Relaxed structures: Sr5Ge2Si

One point defect at a time was put into Sr5Ge2Si: Ge vacancy; N interstitial. The perfect cell has 32 atoms. Its lattice was held, and the atoms relaxed.

Sr5Ge2Si (I4/mcm), relaxed in r2SCAN:
{"group": "I4/mcm", "cell": {"a": 8.15, "c": 15.761}, "sites": [["Ge", "8h", 0.1128, 0.3872, 0.5], ["Si", "4a", 0, 0, 0.25], ["Sr", "4c", 0, 0, 0], ["Sr", "16l", 0.1799, 0.3201, 0.1399]]}

Sr5Ge2Si (I4/mcm), relaxed in PBEsol:
{"group": "I4/mcm", "cell": {"a": 8.019, "c": 15.633}, "sites": [["Ge", "8h", 0.1132, 0.3868, 0.5], ["Si", "4a", 0, 0, 0.25], ["Sr", "4c", 0, 0, 0], ["Sr", "16l", 0.1785, 0.3215, 0.1423]]}

A neutral Ge vacancy in Sr5Ge2Si (I4/mcm), 32-atom cell, relaxed in r2SCAN:
{"group": "Cmm2", "cell": {"a": 11.526, "b": 15.761, "c": 11.526}, "sites": [["Ge", "2a", 0, 0, 0.135], ["Ge", "2a", 0, 0, 0.3623], ["Ge", "2b", 0, 0.5, 0.6569], ["Ge", "4d", 0.1134, 0.5, 0.2455], ["Ge", "4d", 0.1144, 0, 0.7483], ["Si", "4c", 0.25, 0.25, 0.5015], ["Si", "4c", 0.25, 0.25, 0.9945], ["Sr", "4d", 0.2429, 0, 0.0017], ["Sr", "4d", 0.2482, 0.5, 0.5], ["Sr", "4e", 0, 0.1401, 0.5689], ["Sr", "4e", 0, 0.1414, 0.9243], ["Sr", "4e", 0, 0.3513, 0.0858], ["Sr", "4e", 0, 0.3593, 0.4306], ["Sr", "8f", 0.177, 0.1413, 0.2515], ["Sr", "8f", 0.1838, 0.3561, 0.7436]]}

A neutral Ge vacancy in Sr5Ge2Si (I4/mcm), 32-atom cell, relaxed in PBEsol:
{"group": "Cmm2", "cell": {"a": 11.341, "b": 15.633, "c": 11.341}, "sites": [["Ge", "2a", 0, 0, 0.134], ["Ge", "2a", 0, 0, 0.363], ["Ge", "2b", 0, 0.5, 0.6575], ["Ge", "4d", 0.1137, 0.5, 0.2461], ["Ge", "4d", 0.1148, 0, 0.748], ["Si", "4c", 0.25, 0.25, 0.5006], ["Si", "4c", 0.25, 0.25, 0.9959], ["Sr", "4d", 0.2449, 0, 0.0003], ["Sr", "4d", 0.2474, 0.5, 0.5007], ["Sr", "4e", 0, 0.1415, 0.5693], ["Sr", "4e", 0, 0.1423, 0.9241], ["Sr", "4e", 0, 0.3506, 0.0847], ["Sr", "4e", 0, 0.358, 0.4306], ["Sr", "8f", 0.177, 0.1421, 0.2511], ["Sr", "8f", 0.1823, 0.3548, 0.7443]]}

A neutral N interstitial in Sr5Ge2Si (I4/mcm), 32-atom cell, relaxed in r2SCAN:
33
Lattice="-4.0751 4.0751 -7.8803 4.0751 -4.0751 -7.8803 -8.1502 -8.1502 0" pbc="T T T"
Sr 0 0 -15.639
Sr -4.075 -4.075 -15.36
Sr -5.537 -6.715 -13.46
Sr -2.613 -1.436 -13.46
Si -4.075 -4.075 -11.784
Si 0 0 -11.823
Sr -5.536 -9.606 -10.05
Sr -6.76 -5.568 -10.071
Sr -1.39 -2.583 -10.071
Sr -2.614 1.455 -10.05
Sr -2.596 -6.68 -10.026
Sr -5.554 -1.471 -10.026
Sr -4.075 -4.075 -8.051
Ge -5.02 -7.273 -7.879
Ge -0.853 -5.018 -7.874
Ge -7.297 -3.132 -7.874
Ge -3.13 -0.877 -7.879
Ge -3.154 -9.048 -7.815
Ge -9.069 -4.999 -7.823
Ge 0.919 -3.151 -7.823
Ge -4.996 0.898 -7.815
Sr 0 0 -7.64
Sr -2.783 -6.448 -5.672
Sr -6.456 -5.381 -5.683
Sr -1.694 -2.769 -5.683
Sr -5.367 -1.703 -5.672
Sr -5.534 -9.601 -5.6
N -4.075 -4.075 -5.635
Sr -2.616 1.451 -5.6
Si -4.075 -4.075 -3.876
Si 0 0 -3.896
Sr -5.613 -6.701 -2.13
Sr -2.537 -1.449 -2.13

A neutral N interstitial in Sr5Ge2Si (I4/mcm), 32-atom cell, relaxed in PBEsol:
33
Lattice="-4.0097 4.0097 -7.8166 4.0097 -4.0097 -7.8166 -8.0194 -8.0194 0" pbc="T T T"
Sr 0 0 -15.498
Sr -4.01 -4.01 -15.294
Sr -5.429 -6.605 -13.326
Sr -2.591 -1.414 -13.326
Si -4.01 -4.01 -11.696
Si 0 0 -11.718
Sr -5.434 -9.445 -9.997
Sr -2.572 -6.577 -9.975
Sr -6.658 -5.466 -10.021
Sr -1.361 -2.554 -10.021
Sr -5.447 -1.442 -9.975
Sr -2.585 1.425 -9.997
Sr -4.01 -4.01 -7.972
Ge -3.1 -8.912 -7.752
Ge -4.941 -7.147 -7.812
Ge -8.929 -4.925 -7.757
Ge -0.852 -4.936 -7.809
Ge -7.167 -3.083 -7.809
Ge 0.91 -3.095 -7.757
Ge -3.079 -0.873 -7.812
Ge -4.92 0.892 -7.752
Sr 0 0 -7.608
Sr -2.733 -6.361 -5.597
Sr -6.365 -5.298 -5.605
N -4.01 -4.01 -5.574
Sr -1.654 -2.721 -5.605
Sr -5.286 -1.658 -5.597
Sr -5.442 -9.435 -5.527
Sr -2.578 1.415 -5.527
Si 0 0 -3.872
Si -4.01 -4.01 -3.807
Sr -5.519 -6.611 -2.14
Sr -2.5 -1.409 -2.14
